Crystal record: Sb2BP2As (Cm)

This crystal was modelled from In2GaP2As (Cm; itself made from InP by substitution) by replacing In by Sb, then replacing Ga by B.

Method
PBE+D3(BJ): plane-wave DFT (VASP), gave the structure

Computing times, on virtual CPUs of a shared server
Method | k-points | One run
PBE+D3(BJ) (VASP) | 9×9×4 | 5 min on 2 CPUs
One run is the wall time to compute the 12-atom cell from scratch, at fixed geometry with those k-points, plus any analysis of its bands, orbitals and charges, which differs between methods.

An atom moved by 0.9 Å as the cell relaxed, so its bonds may not be those that it was built with. A machine-learned potential finds that this structure, once disturbed, distorts and gains at least 59 meV per atom. The density of states is a broadened average over interpolated bands, and can be 20% or more from the value at the Fermi level itself. The formation energy's elemental references include orthorhombic P.

Structure
The crystal is monoclinic, Cm (No. 8), with a = 17.567 Å, b = 3.334 Å, c = 8.935 Å, β = 91.9°. Its sites are P 2a (0.8795, 0, 0.807), 2a (0.4387, 0, 0.091), 2a (0.2063, 0, 0.079), 2a (0.2855, 0, 0.558); B 2a (0.4303, 0, 0.874), 2a (0.8461, 0, 0.599); As 2a (0.5493, 0, 0.835), 2a (0.9476, 0, 0.462); Sb 2a (0.7325, 0, 0.876), 2a (0.3184, 0, 0.270), 2a (0.0336, 0, 0.192), 2a (0.0822, 0, 0.607).

Properties
Property | PBE+D3(BJ)
Formation energy (eV/atom) | 0.198
Volume per atom (Å³) | 21.79
Density of states within 0.4 eV of E_F (states/eV per atom) | 0.24

It has no band gap in PBE+D3(BJ), and the states at the Fermi level are mainly Sb p, P p and As p.

Stability
In PBE+D3(BJ) it is unstable against its elements.